Relaxed structures: NaTaSe2

In NaTaSe2, every Na atom was replaced by Li, K or Rb. Each began in the structure of NaTaSe2, and the atoms and the lattice relaxed within its symmetry.

NaTaSe2 (P-6m2), relaxed in r2SCAN (VASP):
{"group": "P-6m2", "cell": {"a": 3.535, "c": 7.51}, "sites": [["Na", "1a", 0, 0, 0], ["Se", "2i", "2/3", "1/3", 0.2809], ["Ta", "1d", "1/3", "2/3", 0.5]]}

NaTaSe2 (P-6m2), relaxed in PBEsol (VASP):
{"group": "P-6m2", "cell": {"a": 3.496, "c": 7.562}, "sites": [["Na", "1a", 0, 0, 0], ["Se", "2i", "2/3", "1/3", 0.2827], ["Ta", "1d", "1/3", "2/3", 0.5]]}

NaTaSe2 (P-6m2), relaxed in LDA (Quantum ESPRESSO):
{"group": "P-6m2", "cell": {"a": 3.463, "c": 7.454}, "sites": [["Na", "1a", 0, 0, 0], ["Se", "2i", "2/3", "1/3", 0.2807], ["Ta", "1d", "1/3", "2/3", 0.5]]}

LiTaSe2 (P-6m2), unstable to distortion according to a learned potential, relaxed in PBEsol (VASP):
{"group": "P-6m2", "cell": {"a": 3.44, "c": 7.091}, "sites": [["Li", "1a", 0, 0, 0], ["Se", "2i", "2/3", "1/3", 0.2636], ["Ta", "1d", "1/3", "2/3", 0.5]]}

LiTaSe2 (P-6m2), unstable to distortion according to a learned potential, relaxed in LDA (Quantum ESPRESSO):
{"group": "P-6m2", "cell": {"a": 3.409, "c": 7.006}, "sites": [["Li", "1a", 0, 0, 0], ["Se", "2i", "2/3", "1/3", 0.262], ["Ta", "1d", "1/3", "2/3", 0.5]]}

KTaSe2 (P-6m2), relaxed in PBEsol (VASP):
{"group": "P-6m2", "cell": {"a": 3.559, "c": 8.035}, "sites": [["K", "1a", 0, 0, 0], ["Se", "2i", "2/3", "1/3", 0.2993], ["Ta", "1d", "1/3", "2/3", 0.5]]}

KTaSe2 (P-6m2), relaxed in LDA (Quantum ESPRESSO):
{"group": "P-6m2", "cell": {"a": 3.523, "c": 7.902}, "sites": [["K", "1a", 0, 0, 0], ["Se", "2i", "2/3", "1/3", 0.2969], ["Ta", "1d", "1/3", "2/3", 0.5]]}

RbTaSe2 (P-6m2), relaxed in PBEsol (VASP):
{"group": "P-6m2", "cell": {"a": 3.583, "c": 8.289}, "sites": [["Rb", "1a", 0, 0, 0], ["Se", "2i", "2/3", "1/3", 0.3067], ["Ta", "1d", "1/3", "2/3", 0.5]]}

RbTaSe2 (P-6m2), relaxed in LDA (Quantum ESPRESSO):
{"group": "P-6m2", "cell": {"a": 3.545, "c": 8.177}, "sites": [["Rb", "1a", 0, 0, 0], ["Se", "2i", "2/3", "1/3", 0.3049], ["Ta", "1d", "1/3", "2/3", 0.5]]}
